Trigonal NbWSi2C4 from first principles

The starting structure is that of SiC (P6_3mc), with 1/4 of the Si replaced by W and 1/4 of the Si replaced by Nb in one ordered arrangement.

We optimised the atoms and lattice with plane-wave r2SCAN in our DFT code, keeping the symmetry. We then ran the hybrid HSE06 (our DFT code) on the result. For comparison we relaxed it with PBEsol (our DFT code) and the machine-learned potential PET-OMat-S.

Computing times, on virtual CPUs of a shared AMD EPYC server
Method | k-points | One run
r2SCAN (our DFT code) | 14×14×4 | 60 s on 1 CPU
r2SCAN (GPAW) | 14×14×4 | not given
PBEsol (our DFT code) | 14×14×4 | 37 s on 1 CPU
r2SCAN+SOC (our DFT code) | 14×14×4 | 1.9 min on 1 CPU
HSE06 (our DFT code) | 13×13×4 | 74 s on 6 CPUs
HISS (our DFT code) | 13×13×4 | 87 s on 6 CPUs
PET-OMat-S | n/a | under 1 s on 1 CPU
One run is the wall time to compute the 8-atom cell from scratch, at fixed geometry with those k-points, plus any analysis of its bands, orbitals and charges, which differs between methods.

The formation energy's elemental references include diamond-cubic C. HSE06 tends to make a metal's bands too wide and its moments too large, so a GGA is often nearer to measurement. The density of states is a broadened average over interpolated bands, and can be 20% or more from the value at the Fermi level itself.

Trigonal, P3m1 (No. 156), with a = 3.146 Å, c = 11.061 Å
C 1a (0, 0, 0.2427), 1c (2/3, 1/3, 0.7480), 1b (1/3, 2/3, 0.5221), 1b (1/3, 2/3, 0.9718)
Si 1c (2/3, 1/3, 0.5738), 1b (1/3, 2/3, 0.8010)
Nb 1b (1/3, 2/3, 0.3255)
W 1a (0, 0, 0.0631)

Formation energy (eV/atom): r2SCAN gives 0.045, PBEsol gives 0.127, PET-OMat-S gives 0.128
Volume per atom (Å³): r2SCAN gives 11.85, PBEsol gives 11.72, PET-OMat-S gives 12.05
Bulk modulus (GPa): PBEsol gives 222, PET-OMat-S gives 202
Density of states at E_F (states/eV per atom): r2SCAN gives 0.32, HSE06 gives 0.25, PBEsol gives 0.35
Shear modulus (GPa): PBEsol gives 54, PET-OMat-S gives 83
Highest phonon at Γ (cm⁻¹): PBEsol gives 807, PET-OMat-S gives 772

It has no band gap in r2SCAN, and the states at the Fermi level are mainly W d and Nb d. It has none in HSE06 or HISS either.

At 0 K, PBEsol finds no imaginary vibration at the zone centre. In r2SCAN it is unstable against its elements.